Relaxed structures: TiFe3C

In TiFe3C, one Ti atom in 8 was replaced by Nb, Hf or W. All runs used one cell of 40 atoms, in which the atoms and the lattice relaxed.

TiFe3C (Pm-3m), relaxed in r2SCAN+rVV10:
{"group": "Pm-3m", "cell": {"a": 3.706}, "sites": [["C", "1b", 0.5, 0.5, 0.5], ["Fe", "3c", 0, 0.5, 0.5], ["Ti", "1a", 0, 0, 0]]}

TiFe3C (Pm-3m), relaxed in HSE06:
{"group": "Pm-3m", "cell": {"a": 3.685}, "sites": [["C", "1b", 0.5, 0.5, 0.5], ["Fe", "3c", 0, 0.5, 0.5], ["Ti", "1a", 0, 0, 0]]}

Nb substituting for Ti in TiFe3C (Pm-3m), 1 in 8, relaxed in r2SCAN:
{"group": "Pm-3m", "cell": {"a": 7.438}, "sites": [["C", "8g", 0.2505, 0.2505, 0.2505], ["Fe", "12i", 0, 0.2499, 0.2499], ["Fe", "12j", 0.25, 0.25, 0.5], ["Nb", "1a", 0, 0, 0], ["Ti", "1b", 0.5, 0.5, 0.5], ["Ti", "3c", 0, 0.5, 0.5], ["Ti", "3d", 0, 0, 0.5]]}

Nb substituting for Ti in TiFe3C (Pm-3m), 1 in 8, relaxed in PBEsol:
{"group": "Pm-3m", "cell": {"a": 7.411}, "sites": [["C", "8g", 0.2505, 0.2505, 0.2505], ["Fe", "12i", 0, 0.25, 0.25], ["Fe", "12j", 0.25, 0.25, 0.5], ["Nb", "1a", 0, 0, 0], ["Ti", "1b", 0.5, 0.5, 0.5], ["Ti", "3c", 0, 0.5, 0.5], ["Ti", "3d", 0, 0, 0.5]]}

Nb substituting for Ti in TiFe3C (Pm-3m), 1 in 8, relaxed in r2SCAN+rVV10:
{"group": "Pm-3m", "cell": {"a": 7.422}, "sites": [["C", "8g", 0.2505, 0.2505, 0.2505], ["Fe", "12i", 0, 0.25, 0.25], ["Fe", "12j", 0.25, 0.25, 0.5], ["Nb", "1a", 0, 0, 0], ["Ti", "1b", 0.5, 0.5, 0.5], ["Ti", "3c", 0, 0.5, 0.5], ["Ti", "3d", 0, 0, 0.5]]}

Nb substituting for Ti in TiFe3C (Pm-3m), 1 in 8, relaxed in HSE06:
{"group": "Pm-3m", "cell": {"a": 7.38}, "sites": [["C", "8g", 0.2505, 0.2505, 0.2505], ["Fe", "12i", 0, 0.2497, 0.2497], ["Fe", "12j", 0.25, 0.25, 0.5], ["Nb", "1a", 0, 0, 0], ["Ti", "1b", 0.5, 0.5, 0.5], ["Ti", "3c", 0, 0.5, 0.5], ["Ti", "3d", 0, 0, 0.5]]}

Hf substituting for Ti in TiFe3C (Pm-3m), 1 in 8, relaxed in r2SCAN:
{"group": "Pm-3m", "cell": {"a": 7.448}, "sites": [["C", "8g", 0.2502, 0.2502, 0.2502], ["Fe", "12i", 0, 0.2539, 0.2539], ["Fe", "12j", 0.2507, 0.2507, 0.5], ["Hf", "1a", 0, 0, 0], ["Ti", "1b", 0.5, 0.5, 0.5], ["Ti", "3c", 0, 0.5, 0.5], ["Ti", "3d", 0, 0, 0.5]]}

Hf substituting for Ti in TiFe3C (Pm-3m), 1 in 8, relaxed in PBEsol:
{"group": "Pm-3m", "cell": {"a": 7.421}, "sites": [["C", "8g", 0.2502, 0.2502, 0.2502], ["Fe", "12i", 0, 0.2539, 0.2539], ["Fe", "12j", 0.2506, 0.2506, 0.5], ["Hf", "1a", 0, 0, 0], ["Ti", "1b", 0.5, 0.5, 0.5], ["Ti", "3c", 0, 0.5, 0.5], ["Ti", "3d", 0, 0, 0.5]]}

Hf substituting for Ti in TiFe3C (Pm-3m), 1 in 8, relaxed in r2SCAN+rVV10:
{"group": "Pm-3m", "cell": {"a": 7.432}, "sites": [["C", "8g", 0.2501, 0.2501, 0.2501], ["Fe", "12i", 0, 0.2539, 0.2539], ["Fe", "12j", 0.2507, 0.2507, 0.5], ["Hf", "1a", 0, 0, 0], ["Ti", "1b", 0.5, 0.5, 0.5], ["Ti", "3c", 0, 0.5, 0.5], ["Ti", "3d", 0, 0, 0.5]]}

Hf substituting for Ti in TiFe3C (Pm-3m), 1 in 8, relaxed in HSE06:
{"group": "Pm-3m", "cell": {"a": 7.392}, "sites": [["C", "8g", 0.2502, 0.2502, 0.2502], ["Fe", "12i", 0, 0.2539, 0.2539], ["Fe", "12j", 0.2507, 0.2507, 0.5], ["Hf", "1a", 0, 0, 0], ["Ti", "1b", 0.5, 0.5, 0.5], ["Ti", "3c", 0, 0.5, 0.5], ["Ti", "3d", 0, 0, 0.5]]}

W substituting for Ti in TiFe3C (Pm-3m), 1 in 8, relaxed in r2SCAN:
{"group": "Pm-3m", "cell": {"a": 7.43}, "sites": [["C", "8g", 0.251, 0.251, 0.251], ["Fe", "12i", 0, 0.2462, 0.2462], ["Fe", "12j", 0.2491, 0.2491, 0.5], ["Ti", "1b", 0.5, 0.5, 0.5], ["Ti", "3c", 0, 0.5, 0.5], ["Ti", "3d", 0, 0, 0.5], ["W", "1a", 0, 0, 0]]}

W substituting for Ti in TiFe3C (Pm-3m), 1 in 8, relaxed in PBEsol:
{"group": "Pm-3m", "cell": {"a": 7.404}, "sites": [["C", "8g", 0.2509, 0.2509, 0.2509], ["Fe", "12i", 0, 0.2466, 0.2466], ["Fe", "12j", 0.2491, 0.2491, 0.5], ["Ti", "1b", 0.5, 0.5, 0.5], ["Ti", "3c", 0, 0.5, 0.5], ["Ti", "3d", 0, 0, 0.5], ["W", "1a", 0, 0, 0]]}

W substituting for Ti in TiFe3C (Pm-3m), 1 in 8, relaxed in r2SCAN+rVV10:
{"group": "Pm-3m", "cell": {"a": 7.414}, "sites": [["C", "8g", 0.251, 0.251, 0.251], ["Fe", "12i", 0, 0.2463, 0.2463], ["Fe", "12j", 0.2491, 0.2491, 0.5], ["Ti", "1b", 0.5, 0.5, 0.5], ["Ti", "3c", 0, 0.5, 0.5], ["Ti", "3d", 0, 0, 0.5], ["W", "1a", 0, 0, 0]]}

W substituting for Ti in TiFe3C (Pm-3m), 1 in 8, relaxed in HSE06:
{"group": "Pm-3m", "cell": {"a": 7.373}, "sites": [["C", "8g", 0.2509, 0.2509, 0.2509], ["Fe", "12i", 0, 0.2463, 0.2463], ["Fe", "12j", 0.2492, 0.2492, 0.5], ["Ti", "1b", 0.5, 0.5, 0.5], ["Ti", "3c", 0, 0.5, 0.5], ["Ti", "3d", 0, 0, 0.5], ["W", "1a", 0, 0, 0]]}
